BiVC2 (P63mc)

BiVC2 was modelled from SbVC2 (P63mc; itself made from SiC by substitution) by replacing Sb by Bi.

How was it computed?
The geometry is from PBE+D3(BJ) (VASP, 520 eV cutoff) under symmetry constraints. Single-point runs followed with the hybrid HSE06 (PySCF).

Computing times, on virtual CPUs of a shared server
Method | k-points | One run
PBE+D3(BJ) (VASP) | 10×10×2 | not given
r2SCAN (GPAW) | 10×10×2 | 7.9 min on 6 CPUs
HSE06 (PySCF) | 5×5×1 | not given
One run is the wall time to compute the 8-atom cell from scratch, at fixed geometry with those k-points, plus any analysis of its bands, orbitals and charges, which differs between methods.

The HSE06 k-mesh misses a band edge, which was reached by a step of 0.50 eV along the PBE+D3(BJ) bands. Spin-orbit coupling is left out of the properties listed below, though the crystal holds Bi. The formation energy's elemental references include diamond-cubic C.

Where are the atoms?
data_BiVC2
_symmetry_space_group_name_H-M 'P63mc'
_symmetry_Int_Tables_number 186
_cell_length_a 3.349
_cell_length_b 3.349
_cell_length_c 13.634
_cell_angle_alpha 90
_cell_angle_beta 90
_cell_angle_gamma 120
loop_
_atom_site_label
_atom_site_fract_x
_atom_site_fract_y
_atom_site_fract_z
C1 0.3333 0.6667 0.2059
C2 0 0 0.0396
V1 0 0 0.1796
Bi1 0.3333 0.6667 0.4508

V has 4 C at 1.91 to 1.97 Å; Bi has 3 C at 2.28 Å.

What does the calculation predict?
Property | Method and value
Band gap (eV) | PBE+D3(BJ) gives 0.03, HSE06 gives 0.36
Formation energy (eV/atom) | PBE+D3(BJ) gives 0.922
Volume per atom (Å³) | PBE+D3(BJ) gives 16.55

What is known of its stability?
In PBE+D3(BJ) it is unstable against its elements.